Tetragonal VCr2O6 from first principles

The starting structure is Materials Project mp-1101261.

VASP relaxed the atoms and the lattice in PBE+U, with PBE PAW potentials (O, V_pv, Cr_pv), a 520 eV cutoff, Gaussian smearing of 0.05 eV, U = 3.25 eV on V d, U = 3.7 eV on Cr d and 5×5×3 k-points along the computed cell's own vectors. r2SCAN was run once at that geometry, with no U, from the same starting spins. Its potential for Cr has the 3p shell in the core. The spins are collinear and spin–orbit coupling is left out, so no moment has an orbital part. An atom's moment is the part within a sphere round it, so the atoms' moments needn't add up to the cell's. In a test, such moments on V to Ni lay typically 0.2 to 0.4 μB from measured ordered moments. In a test, a search of spin orders like the one below ended with antiparallel spins for three in four known antiferromagnets, and with parallel ones for seven in eight ferromagnets.

Computing times, on virtual CPUs of a shared server
Method | k-points | Work | Runs | Total CPU time
PBE+U (VASP) | 5×5×3 | 1 cell of 18 atoms, relaxed | 5 | 71 min
r2SCAN (VASP) | 5×5×3 | 1 cell of 18 atoms, fixed geometry | 1 | 19 min
A total includes any relaxation, mostly from another method's geometry, and further runs for band edges, spin states, other properties or references, whose cells and meshes can differ.

In a metal, r2SCAN tends to overstate moments. The PBE+U formation energy is against the pure elements, each relaxed by the same method but with no U on V or Cr. It includes the fitted corrections of Wang et al. (2021) that the Materials Project uses: −0.687 eV for each O, −1.700 eV for each V and −1.999 eV for each Cr. In a test on known compounds, such values lay typically 0.05 eV per atom from measured enthalpies, and over 0.18 in one case of ten. It doesn't show whether the crystal is stable against other compounds.

The crystal is tetragonal, P42/mnm (No. 136), with a = 4.561 Å, c = 8.837 Å. These and the sites are of the conventional cell, and the computed one has 18 atoms.

Element | Site | Position | Spin moment in PBE+U (μB) | Spin moment in r2SCAN (μB)
O | 8j | 0.3064, 0.3064, 0.3403 | −0.13 | −0.10
O | 4f | 0.3011, 0.3011, 0 | −0.18 | −0.12
V | 2a | 0, 0, 0 | 0.45 | 0.48
Cr | 4e | 0, 0, 0.3341 | 2.71 | 2.53

Net spin moment of the 18-atom cell: PBE+U gives 10.00 μB, r2SCAN gives 10.00 μB
Formation energy: PBE+U gives −2.213 eV/atom
Volume: PBE+U gives 10.21 Å³ per atom

In PBE+U the state given has parallel spins, and no gap or one of under 0.1 eV. Its spins started with sizes of 3 μB on V and 4 μB on Cr. The crystal was first relaxed from a start with parallel spins, and two other patterns of signs were then tried at that geometry. The first state is the one given. The nearest other had antiparallel spins that cancel, and lay 56 meV per atom of Cr or V above it. An order that wasn't tried may lie lower. The relaxation kept the symmetry of the atoms and their starting spins. Any distortions of under 0.02 Å were then averaged out.